Relaxed structures: Ga4P3As

In Ga4P3As, every P atom was replaced by N or Sb. Each began in the structure of Ga4P3As, and the atoms and the lattice relaxed within its symmetry.

Ga4N3As (P3m1), relaxed in PBE (Quantum ESPRESSO):
{"group": "P3m1", "cell": {"a": 3.394, "c": 11.468}, "sites": [["As", "1a", 0, 0, 0.5695], ["Ga", "1a", 0, 0, 0.2356], ["Ga", "1a", 0, 0, 0.7891], ["Ga", "1c", "2/3", "1/3", 0.012], ["Ga", "1c", "2/3", "1/3", 0.4581], ["N", "1a", 0, 0, 0.0628], ["N", "1c", "2/3", "1/3", 0.2869], ["N", "1c", "2/3", "1/3", 0.838]]}
